Relaxed structures: HfTi4S3Se7

Biaxial strain was applied to HfTi4S3Se7 in the (0001) plane. Positive strain is tensile. The atoms and the rest of the lattice relaxed, so that the only stress is the imposed one.

HfTi4S3Se7 (P3m1), relaxed in LDA (Quantum ESPRESSO):
{"group": "P3m1", "cell": {"a": 3.454, "c": 28.605}, "sites": [["Hf", "1a", 0, 0, 0.5038], ["S", "1b", "1/3", "2/3", 0.3497], ["S", "1b", "1/3", "2/3", 0.5553], ["S", "1c", "2/3", "1/3", 0.6497], ["Se", "1b", "1/3", "2/3", 0.1539], ["Se", "1b", "1/3", "2/3", 0.7507], ["Se", "1b", "1/3", "2/3", 0.9526], ["Se", "1c", "2/3", "1/3", 0.0468], ["Se", "1c", "2/3", "1/3", 0.2486], ["Se", "1c", "2/3", "1/3", 0.4448], ["Se", "1c", "2/3", "1/3", 0.8456], ["Ti", "1a", 0, 0, 0.1005], ["Ti", "1a", 0, 0, 0.3037], ["Ti", "1a", 0, 0, 0.6955], ["Ti", "1a", 0, 0, 0.8989]]}

HfTi4S3Se7 (P3m1), -2.4% biaxial strain in the (0001) plane, relaxed in r2SCAN+D3(BJ) (VASP):
{"group": "P3m1", "cell": {"a": 3.46, "c": 30.211}, "sites": [["Hf", "1a", 0, 0, 0.5039], ["S", "1b", "1/3", "2/3", 0.3499], ["S", "1b", "1/3", "2/3", 0.553], ["S", "1c", "2/3", "1/3", 0.6492], ["Se", "1b", "1/3", "2/3", 0.1523], ["Se", "1b", "1/3", "2/3", 0.7463], ["Se", "1b", "1/3", "2/3", 0.9497], ["Se", "1c", "2/3", "1/3", 0.0496], ["Se", "1c", "2/3", "1/3", 0.2528], ["Se", "1c", "2/3", "1/3", 0.4479], ["Se", "1c", "2/3", "1/3", 0.8469], ["Ti", "1a", 0, 0, 0.101], ["Ti", "1a", 0, 0, 0.3055], ["Ti", "1a", 0, 0, 0.6936], ["Ti", "1a", 0, 0, 0.8983]]}

HfTi4S3Se7 (P3m1), -2.4% biaxial strain in the (0001) plane, relaxed in PBE+D3(BJ) (GPAW):
{"group": "P3m1", "cell": {"a": 3.417, "c": 29.24}, "sites": [["Hf", "1a", 0, 0, 0.5039], ["S", "1b", "1/3", "2/3", 0.3509], ["S", "1b", "1/3", "2/3", 0.556], ["S", "1c", "2/3", "1/3", 0.6484], ["Se", "1b", "1/3", "2/3", 0.1546], ["Se", "1b", "1/3", "2/3", 0.7505], ["Se", "1b", "1/3", "2/3", 0.953], ["Se", "1c", "2/3", "1/3", 0.0463], ["Se", "1c", "2/3", "1/3", 0.2487], ["Se", "1c", "2/3", "1/3", 0.4444], ["Se", "1c", "2/3", "1/3", 0.8448], ["Ti", "1a", 0, 0, 0.1005], ["Ti", "1a", 0, 0, 0.3041], ["Ti", "1a", 0, 0, 0.695], ["Ti", "1a", 0, 0, 0.8988]]}

HfTi4S3Se7 (P3m1), -1.2% biaxial strain in the (0001) plane, relaxed in r2SCAN+D3(BJ) (VASP):
{"group": "P3m1", "cell": {"a": 3.503, "c": 30.019}, "sites": [["Hf", "1a", 0, 0, 0.5039], ["S", "1b", "1/3", "2/3", 0.3492], ["S", "1b", "1/3", "2/3", 0.5526], ["S", "1c", "2/3", "1/3", 0.65], ["Se", "1b", "1/3", "2/3", 0.1521], ["Se", "1b", "1/3", "2/3", 0.7465], ["Se", "1b", "1/3", "2/3", 0.9495], ["Se", "1c", "2/3", "1/3", 0.0498], ["Se", "1c", "2/3", "1/3", 0.2527], ["Se", "1c", "2/3", "1/3", 0.4481], ["Se", "1c", "2/3", "1/3", 0.8472], ["Ti", "1a", 0, 0, 0.101], ["Ti", "1a", 0, 0, 0.3052], ["Ti", "1a", 0, 0, 0.694], ["Ti", "1a", 0, 0, 0.8983]]}

HfTi4S3Se7 (P3m1), -1.2% biaxial strain in the (0001) plane, relaxed in PBE+D3(BJ) (GPAW):
{"group": "P3m1", "cell": {"a": 3.459, "c": 29.057}, "sites": [["Hf", "1a", 0, 0, 0.5038], ["S", "1b", "1/3", "2/3", 0.3501], ["S", "1b", "1/3", "2/3", 0.5556], ["S", "1c", "2/3", "1/3", 0.6492], ["Se", "1b", "1/3", "2/3", 0.1541], ["Se", "1b", "1/3", "2/3", 0.7508], ["Se", "1b", "1/3", "2/3", 0.9529], ["Se", "1c", "2/3", "1/3", 0.0465], ["Se", "1c", "2/3", "1/3", 0.2485], ["Se", "1c", "2/3", "1/3", 0.4446], ["Se", "1c", "2/3", "1/3", 0.8453], ["Ti", "1a", 0, 0, 0.1004], ["Ti", "1a", 0, 0, 0.3038], ["Ti", "1a", 0, 0, 0.6954], ["Ti", "1a", 0, 0, 0.899]]}

HfTi4S3Se7 (P3m1), +1.2% biaxial strain in the (0001) plane, relaxed in r2SCAN+D3(BJ) (VASP):
{"group": "P3m1", "cell": {"a": 3.588, "c": 29.622}, "sites": [["Hf", "1a", 0, 0, 0.504], ["S", "1b", "1/3", "2/3", 0.3479], ["S", "1b", "1/3", "2/3", 0.5521], ["S", "1c", "2/3", "1/3", 0.6513], ["Se", "1b", "1/3", "2/3", 0.1514], ["Se", "1b", "1/3", "2/3", 0.7467], ["Se", "1b", "1/3", "2/3", 0.9492], ["Se", "1c", "2/3", "1/3", 0.05], ["Se", "1c", "2/3", "1/3", 0.2525], ["Se", "1c", "2/3", "1/3", 0.4486], ["Se", "1c", "2/3", "1/3", 0.8478], ["Ti", "1a", 0, 0, 0.1008], ["Ti", "1a", 0, 0, 0.3047], ["Ti", "1a", 0, 0, 0.6946], ["Ti", "1a", 0, 0, 0.8984]]}

HfTi4S3Se7 (P3m1), +1.2% biaxial strain in the (0001) plane, relaxed in PBE+D3(BJ) (GPAW):
{"group": "P3m1", "cell": {"a": 3.543, "c": 28.705}, "sites": [["Hf", "1a", 0, 0, 0.5038], ["S", "1b", "1/3", "2/3", 0.3489], ["S", "1b", "1/3", "2/3", 0.5548], ["S", "1c", "2/3", "1/3", 0.6505], ["Se", "1b", "1/3", "2/3", 0.1537], ["Se", "1b", "1/3", "2/3", 0.7507], ["Se", "1b", "1/3", "2/3", 0.9523], ["Se", "1c", "2/3", "1/3", 0.0472], ["Se", "1c", "2/3", "1/3", 0.2487], ["Se", "1c", "2/3", "1/3", 0.4452], ["Se", "1c", "2/3", "1/3", 0.8458], ["Ti", "1a", 0, 0, 0.1005], ["Ti", "1a", 0, 0, 0.3035], ["Ti", "1a", 0, 0, 0.6958], ["Ti", "1a", 0, 0, 0.8989]]}

HfTi4S3Se7 (P3m1), +2.4% biaxial strain in the (0001) plane, relaxed in r2SCAN+D3(BJ) (VASP):
{"group": "P3m1", "cell": {"a": 3.63, "c": 29.373}, "sites": [["Hf", "1a", 0, 0, 0.504], ["S", "1b", "1/3", "2/3", 0.3471], ["S", "1b", "1/3", "2/3", 0.5518], ["S", "1c", "2/3", "1/3", 0.6522], ["Se", "1b", "1/3", "2/3", 0.1509], ["Se", "1b", "1/3", "2/3", 0.7471], ["Se", "1b", "1/3", "2/3", 0.9492], ["Se", "1c", "2/3", "1/3", 0.05], ["Se", "1c", "2/3", "1/3", 0.2522], ["Se", "1c", "2/3", "1/3", 0.4488], ["Se", "1c", "2/3", "1/3", 0.8482], ["Ti", "1a", 0, 0, 0.1005], ["Ti", "1a", 0, 0, 0.3042], ["Ti", "1a", 0, 0, 0.6951], ["Ti", "1a", 0, 0, 0.8986]]}

HfTi4S3Se7 (P3m1), +2.4% biaxial strain in the (0001) plane, relaxed in PBE+D3(BJ) (GPAW):
{"group": "P3m1", "cell": {"a": 3.585, "c": 28.54}, "sites": [["Hf", "1a", 0, 0, 0.5038], ["S", "1b", "1/3", "2/3", 0.3482], ["S", "1b", "1/3", "2/3", 0.5544], ["S", "1c", "2/3", "1/3", 0.6512], ["Se", "1b", "1/3", "2/3", 0.1533], ["Se", "1b", "1/3", "2/3", 0.7507], ["Se", "1b", "1/3", "2/3", 0.952], ["Se", "1c", "2/3", "1/3", 0.0474], ["Se", "1c", "2/3", "1/3", 0.2487], ["Se", "1c", "2/3", "1/3", 0.4455], ["Se", "1c", "2/3", "1/3", 0.846], ["Ti", "1a", 0, 0, 0.1004], ["Ti", "1a", 0, 0, 0.3034], ["Ti", "1a", 0, 0, 0.696], ["Ti", "1a", 0, 0, 0.8989]]}

HfTi4S3Se7 (P3m1), +2.4% biaxial strain in the (0001) plane, relaxed in LDA (Quantum ESPRESSO):
{"group": "P3m1", "cell": {"a": 3.537, "c": 28.257}, "sites": [["Hf", "1a", 0, 0, 0.5038], ["S", "1b", "1/3", "2/3", 0.3484], ["S", "1b", "1/3", "2/3", 0.5544], ["S", "1c", "2/3", "1/3", 0.6511], ["Se", "1b", "1/3", "2/3", 0.1534], ["Se", "1b", "1/3", "2/3", 0.7507], ["Se", "1b", "1/3", "2/3", 0.952], ["Se", "1c", "2/3", "1/3", 0.0475], ["Se", "1c", "2/3", "1/3", 0.2487], ["Se", "1c", "2/3", "1/3", 0.4454], ["Se", "1c", "2/3", "1/3", 0.846], ["Ti", "1a", 0, 0, 0.1005], ["Ti", "1a", 0, 0, 0.3034], ["Ti", "1a", 0, 0, 0.6959], ["Ti", "1a", 0, 0, 0.8989]]}

HfTi4S3Se7 (P3m1), +2.4% biaxial strain in the (0001) plane, other dimensions held, relaxed in r2SCAN+D3(BJ) (VASP):
{"group": "P3m1", "cell": {"a": 3.63, "c": 29.83}, "sites": [["Hf", "1a", 0, 0, 0.5041], ["S", "1b", "1/3", "2/3", 0.3469], ["S", "1b", "1/3", "2/3", 0.5512], ["S", "1c", "2/3", "1/3", 0.6525], ["Se", "1b", "1/3", "2/3", 0.1504], ["Se", "1b", "1/3", "2/3", 0.7462], ["Se", "1b", "1/3", "2/3", 0.9482], ["Se", "1c", "2/3", "1/3", 0.0507], ["Se", "1c", "2/3", "1/3", 0.2533], ["Se", "1c", "2/3", "1/3", 0.4496], ["Se", "1c", "2/3", "1/3", 0.8486], ["Ti", "1a", 0, 0, 0.1006], ["Ti", "1a", 0, 0, 0.3046], ["Ti", "1a", 0, 0, 0.6948], ["Ti", "1a", 0, 0, 0.8983]]}

HfTi4S3Se7 (P3m1), +2.4% biaxial strain in the (0001) plane, other dimensions held, relaxed in PBE+D3(BJ) (GPAW):
{"group": "P3m1", "cell": {"a": 3.585, "c": 28.879}, "sites": [["Hf", "1a", 0, 0, 0.5038], ["S", "1b", "1/3", "2/3", 0.3476], ["S", "1b", "1/3", "2/3", 0.5539], ["S", "1c", "2/3", "1/3", 0.6518], ["Se", "1b", "1/3", "2/3", 0.1527], ["Se", "1b", "1/3", "2/3", 0.7504], ["Se", "1b", "1/3", "2/3", 0.9516], ["Se", "1c", "2/3", "1/3", 0.0478], ["Se", "1c", "2/3", "1/3", 0.249], ["Se", "1c", "2/3", "1/3", 0.446], ["Se", "1c", "2/3", "1/3", 0.8467], ["Ti", "1a", 0, 0, 0.1003], ["Ti", "1a", 0, 0, 0.3031], ["Ti", "1a", 0, 0, 0.6962], ["Ti", "1a", 0, 0, 0.8991]]}
